Relaxed structures: RbKH4N2

A uniaxial stress strained RbKH4N2 along [100]. Positive strain is tensile. Indices refer to the conventional cell of the ordered crystal (Pm). The atoms and the rest of the lattice relaxed, so that the only stress is the imposed one.

RbKH4N2 (Pm), relaxed in LDA (VASP):
{"group": "Pm", "cell": {"a": 4.553, "b": 3.688, "c": 6.095, "beta": 98.19}, "sites": [["H", "2c", 0.3261, 0.2832, 0.8827], ["H", "2c", 0.6729, 0.217, 0.1178], ["K", "1a", 0.7889, 0, 0.6904], ["N", "1a", 0.7081, 0, 0.2263], ["N", "1b", 0.293, 0.5, 0.7737], ["Rb", "1b", 0.2119, 0.5, 0.3085]]}

RbKH4N2 (Pm), relaxed in r2SCAN (VASP):
{"group": "Pm", "cell": {"a": 4.701, "b": 3.853, "c": 6.299, "beta": 97.11}, "sites": [["H", "2c", 0.317, 0.295, 0.87], ["H", "2c", 0.6819, 0.205, 0.1311], ["K", "1a", 0.7868, 0, 0.6925], ["N", "1a", 0.7202, 0, 0.2346], ["N", "1b", 0.28, 0.5, 0.7662], ["Rb", "1b", 0.2152, 0.5, 0.3045]]}

RbKH4N2 (Pm), -1.5% uniaxial strain along [100], relaxed in LDA (VASP):
{"group": "Pm", "cell": {"a": 4.485, "b": 3.708, "c": 6.109, "beta": 97.81}, "sites": [["H", "2c", 0.3233, 0.2846, 0.884], ["H", "2c", 0.6756, 0.2156, 0.116], ["K", "1a", 0.7871, 0, 0.6898], ["N", "1a", 0.7078, 0, 0.2245], ["N", "1b", 0.2935, 0.5, 0.775], ["Rb", "1b", 0.2137, 0.5, 0.3106]]}

RbKH4N2 (Pm), -1.5% uniaxial strain along [100], relaxed in r2SCAN (VASP):
{"group": "Pm", "cell": {"a": 4.631, "b": 3.873, "c": 6.316, "beta": 96.6}, "sites": [["H", "2c", 0.3129, 0.2963, 0.871], ["H", "2c", 0.6861, 0.2038, 0.1297], ["K", "1a", 0.784, 0, 0.6916], ["N", "1a", 0.7202, 0, 0.2334], ["N", "1b", 0.28, 0.5, 0.7671], ["Rb", "1b", 0.2178, 0.5, 0.3064]]}

RbKH4N2 (Pm), -0.75% uniaxial strain along [100], relaxed in LDA (VASP):
{"group": "Pm", "cell": {"a": 4.52, "b": 3.698, "c": 6.102, "beta": 98.01}, "sites": [["H", "2c", 0.3248, 0.2839, 0.8833], ["H", "2c", 0.6742, 0.2163, 0.117], ["K", "1a", 0.7881, 0, 0.6901], ["N", "1a", 0.708, 0, 0.2255], ["N", "1b", 0.2932, 0.5, 0.7743], ["Rb", "1b", 0.2128, 0.5, 0.3096]]}

RbKH4N2 (Pm), -0.75% uniaxial strain along [100], relaxed in r2SCAN (VASP):
{"group": "Pm", "cell": {"a": 4.666, "b": 3.863, "c": 6.309, "beta": 96.84}, "sites": [["H", "2c", 0.3148, 0.2957, 0.8705], ["H", "2c", 0.6844, 0.2044, 0.1304], ["K", "1a", 0.7853, 0, 0.692], ["N", "1a", 0.7199, 0, 0.2341], ["N", "1b", 0.2796, 0.5, 0.7666], ["Rb", "1b", 0.2167, 0.5, 0.3055]]}

RbKH4N2 (Pm), +0.75% uniaxial strain along [100], relaxed in LDA (VASP):
{"group": "Pm", "cell": {"a": 4.588, "b": 3.678, "c": 6.087, "beta": 98.38}, "sites": [["H", "2c", 0.3275, 0.2824, 0.882], ["H", "2c", 0.6716, 0.2177, 0.1187], ["K", "1a", 0.79, 0, 0.6908], ["N", "1a", 0.7085, 0, 0.2272], ["N", "1b", 0.2922, 0.5, 0.7731], ["Rb", "1b", 0.211, 0.5, 0.3075]]}

RbKH4N2 (Pm), +0.75% uniaxial strain along [100], relaxed in r2SCAN (VASP):
{"group": "Pm", "cell": {"a": 4.737, "b": 3.843, "c": 6.29, "beta": 97.31}, "sites": [["H", "2c", 0.3183, 0.2943, 0.8695], ["H", "2c", 0.6813, 0.2057, 0.1317], ["K", "1a", 0.7884, 0, 0.6928], ["N", "1a", 0.7201, 0, 0.2352], ["N", "1b", 0.2779, 0.5, 0.7659], ["Rb", "1b", 0.2146, 0.5, 0.3036]]}

RbKH4N2 (Pm), +1.5% uniaxial strain along [100], relaxed in LDA (VASP):
{"group": "Pm", "cell": {"a": 4.622, "b": 3.669, "c": 6.079, "beta": 98.56}, "sites": [["H", "2c", 0.3287, 0.2818, 0.8814], ["H", "2c", 0.6704, 0.2183, 0.1196], ["K", "1a", 0.791, 0, 0.6912], ["N", "1a", 0.7091, 0, 0.228], ["N", "1b", 0.2914, 0.5, 0.7725], ["Rb", "1b", 0.2103, 0.5, 0.3064]]}

RbKH4N2 (Pm), +1.5% uniaxial strain along [100], relaxed in r2SCAN (VASP):
{"group": "Pm", "cell": {"a": 4.772, "b": 3.835, "c": 6.281, "beta": 97.45}, "sites": [["H", "2c", 0.3186, 0.2938, 0.8689], ["H", "2c", 0.6802, 0.2062, 0.1324], ["K", "1a", 0.7893, 0, 0.6932], ["N", "1a", 0.7214, 0, 0.2358], ["N", "1b", 0.2775, 0.5, 0.7656], ["Rb", "1b", 0.214, 0.5, 0.3027]]}

RbKH4N2 (Pm), +1.5% uniaxial strain along [100], other dimensions held, relaxed in LDA (VASP):
{"group": "Pm", "cell": {"a": 4.622, "b": 3.687, "c": 6.098, "beta": 98.34}, "sites": [["H", "2c", 0.3279, 0.2829, 0.8805], ["H", "2c", 0.6712, 0.2172, 0.1205], ["K", "1a", 0.7902, 0, 0.6909], ["N", "1a", 0.709, 0, 0.2287], ["N", "1b", 0.292, 0.5, 0.7719], ["Rb", "1b", 0.2105, 0.5, 0.3065]]}

RbKH4N2 (Pm), +1.5% uniaxial strain along [100], other dimensions held, relaxed in r2SCAN (VASP):
{"group": "Pm", "cell": {"a": 4.772, "b": 3.853, "c": 6.3, "beta": 97.32}, "sites": [["H", "2c", 0.3184, 0.2948, 0.868], ["H", "2c", 0.6807, 0.2052, 0.1335], ["K", "1a", 0.7892, 0, 0.6927], ["N", "1a", 0.7212, 0, 0.2366], ["N", "1b", 0.2777, 0.5, 0.7648], ["Rb", "1b", 0.2138, 0.5, 0.3028]]}
